Monoclinic TaNb5N3 from first principles

The starting structure is that of Nb2N (P-31m), with 1/6 of the Nb replaced by Ta in one ordered arrangement.

The geometry is from r2SCAN (500 eV cutoff) under symmetry constraints. Values from the hybrid HSE06 follow a separate relaxation.

Computing times, on virtual CPUs of a shared AMD EPYC server
Method | k-points | One run
r2SCAN | 7×7×6 | 1.7 min on 1 CPU
r2SCAN+SOC | 7×7×6 | 2 min on 2 CPUs
HSE06 | 7×7×6 | 80 s on 6 CPUs
One run is the wall time to compute the 9-atom cell from scratch, at fixed geometry with those k-points, plus any analysis of its bands, orbitals and charges, which differs between methods.

The resistivity is only the part that phonons cause in a perfect, ordered crystal, by the Boltzmann equation with harmonic phonons and no thermal expansion. In tests, half of 74 compounds measured 1.1 to 2 times r2SCAN's value, or 1.2 to 2.1 times PBEsol's, in part from their defects. A quarter measured more, carbides often several times as much, and a few about a third less than was computed. Spin-orbit coupling is left out, and can matter with Ta: in tests with Ta, W, Re, Ir and Pt, leaving it out put the resistivity 4 to 36% low. The mean over directions is the inverse of the mean conductivity, and is near a polycrystal's value. HSE06 tends to make a metal's bands too wide and its moments too large, so a GGA is often nearer to measurement.

Property | r2SCAN | HSE06
Formation energy (eV/atom) | −1.055 | −1.061
Volume per atom (Å³) | 13.44 | 13.22
Resistivity from phonons at 300 K (mean over directions), in μΩ cm | 34.3 | n/a

It has no band gap in r2SCAN, and the states at the Fermi level are mainly Nb d. It has none in HSE06 either.

At 0 K, r2SCAN finds no imaginary vibration in a supercell of 72 atoms.

The crystal is monoclinic (Cm). Its primitive cell in JSON:
{"lattice_angstrom": [[2.6516, -4.5838, -0.0033], [2.6516, 4.5838, -0.0033], [-0.0062, 0.0, 4.9746]], "species": ["N", "N", "N", "Nb", "Nb", "Nb", "Nb", "Nb", "Ta"], "fractional": [[0.6645, 0.3345, 0.4989], [0.3345, 0.6645, 0.4989], [0.0025, 0.0025, 0.0007], [0.6663, 0.9999, 0.2484], [0.9999, 0.6663, 0.2484], [0.3333, 0.9993, 0.7509], [0.9993, 0.3333, 0.7509], [0.666, 0.666, 0.7552], [0.3338, 0.3338, 0.2477]]}